Relaxed structures: VMo6

In VMo6, every V atom was replaced by Ti, Ta or W. Each began in the structure of VMo6, and the atoms and the lattice relaxed within its symmetry.

VMo6 (R-3m), relaxed in N12 (VASP):
{"group": "R-3m", "cell": {"a": 4.404, "c": 18.889}, "sites": [["Mo", "6c", 0, 0, 0.1423], ["Mo", "6c", 0, 0, 0.2863], ["Mo", "6c", 0, 0, 0.427], ["V", "3a", 0, 0, 0]]}

VMo6 (R-3m), relaxed in vdW-DF-cx (VASP):
{"group": "R-3m", "cell": {"a": 4.397, "c": 18.856}, "sites": [["Mo", "6c", 0, 0, 0.1423], ["Mo", "6c", 0, 0, 0.2863], ["Mo", "6c", 0, 0, 0.4274], ["V", "3a", 0, 0, 0]]}

VMo6 (R-3m), relaxed in HSE06 (our DFT code):
{"group": "R-3m", "cell": {"a": 4.402, "c": 18.85}, "sites": [["Mo", "6c", 0, 0, 0.1423], ["Mo", "6c", 0, 0, 0.2864], ["Mo", "6c", 0, 0, 0.4274], ["V", "3a", 0, 0, 0]]}

TiMo6 (R-3m), relaxed in PBEsol (our DFT code):
{"group": "R-3m", "cell": {"a": 4.42, "c": 18.972}, "sites": [["Mo", "6c", 0, 0, 0.1443], ["Mo", "6c", 0, 0, 0.2846], ["Mo", "6c", 0, 0, 0.4271], ["Ti", "3a", 0, 0, 0]]}

TiMo6 (R-3m), relaxed in r2SCAN+D3(BJ) (our DFT code):
{"group": "R-3m", "cell": {"a": 4.428, "c": 19.035}, "sites": [["Mo", "6c", 0, 0, 0.1444], ["Mo", "6c", 0, 0, 0.2845], ["Mo", "6c", 0, 0, 0.4269], ["Ti", "3a", 0, 0, 0]]}

TiMo6 (R-3m), relaxed in HSE06 (our DFT code):
{"group": "R-3m", "cell": {"a": 4.417, "c": 19.137}, "sites": [["Mo", "6c", 0, 0, 0.145], ["Mo", "6c", 0, 0, 0.2841], ["Mo", "6c", 0, 0, 0.4265], ["Ti", "3a", 0, 0, 0]]}

TaMo6 (R-3m), relaxed in r2SCAN+D3(BJ) (our DFT code):
{"group": "R-3m", "cell": {"a": 4.463, "c": 19.131}, "sites": [["Mo", "6c", 0, 0, 0.1441], ["Mo", "6c", 0, 0, 0.2844], ["Mo", "6c", 0, 0, 0.4283], ["Ta", "3a", 0, 0, 0]]}

WMo6 (R-3m), relaxed in PBEsol (our DFT code):
{"group": "R-3m", "cell": {"a": 4.431, "c": 18.994}, "sites": [["Mo", "6c", 0, 0, 0.1428], ["Mo", "6c", 0, 0, 0.2856], ["Mo", "6c", 0, 0, 0.4286], ["W", "3a", 0, 0, 0]]}

WMo6 (R-3m), relaxed in N12 (VASP):
{"group": "R-3m", "cell": {"a": 4.444, "c": 19.046}, "sites": [["Mo", "6c", 0, 0, 0.1428], ["Mo", "6c", 0, 0, 0.2857], ["Mo", "6c", 0, 0, 0.4287], ["W", "3a", 0, 0, 0]]}

WMo6 (R-3m), relaxed in vdW-DF-cx (VASP):
{"group": "R-3m", "cell": {"a": 4.436, "c": 19.013}, "sites": [["Mo", "6c", 0, 0, 0.1428], ["Mo", "6c", 0, 0, 0.2856], ["Mo", "6c", 0, 0, 0.4286], ["W", "3a", 0, 0, 0]]}

WMo6 (R-3m), relaxed in r2SCAN+D3(BJ) (our DFT code):
{"group": "R-3m", "cell": {"a": 4.442, "c": 19.033}, "sites": [["Mo", "6c", 0, 0, 0.1428], ["Mo", "6c", 0, 0, 0.2856], ["Mo", "6c", 0, 0, 0.4285], ["W", "3a", 0, 0, 0]]}

WMo6 (R-3m), relaxed in HSE06 (our DFT code):
{"group": "R-3m", "cell": {"a": 4.436, "c": 19.051}, "sites": [["Mo", "6c", 0, 0, 0.1429], ["Mo", "6c", 0, 0, 0.2856], ["Mo", "6c", 0, 0, 0.4285], ["W", "3a", 0, 0, 0]]}

TiMo6 (R-3m), held on the lattice of VMo6, relaxed in r2SCAN (our DFT code):
{"group": "R-3m", "cell": {"a": 4.421, "c": 18.954}, "sites": [["Mo", "6c", 0, 0, 0.1444], ["Mo", "6c", 0, 0, 0.2845], ["Mo", "6c", 0, 0, 0.4269], ["Ti", "3a", 0, 0, 0]]}

TiMo6 (R-3m), held on the lattice of VMo6, relaxed in PBEsol (our DFT code):
{"group": "R-3m", "cell": {"a": 4.391, "c": 18.833}, "sites": [["Mo", "6c", 0, 0, 0.1442], ["Mo", "6c", 0, 0, 0.2848], ["Mo", "6c", 0, 0, 0.4271], ["Ti", "3a", 0, 0, 0]]}

TiMo6 (R-3m), held on the lattice of VMo6, relaxed in r2SCAN+D3(BJ) (our DFT code):
{"group": "R-3m", "cell": {"a": 4.401, "c": 18.872}, "sites": [["Mo", "6c", 0, 0, 0.1443], ["Mo", "6c", 0, 0, 0.2846], ["Mo", "6c", 0, 0, 0.4269], ["Ti", "3a", 0, 0, 0]]}

TiMo6 (R-3m), held on the lattice of VMo6, relaxed in HSE06 (our DFT code):
{"group": "R-3m", "cell": {"a": 4.402, "c": 18.849}, "sites": [["Mo", "6c", 0, 0, 0.1447], ["Mo", "6c", 0, 0, 0.2843], ["Mo", "6c", 0, 0, 0.4267], ["Ti", "3a", 0, 0, 0]]}
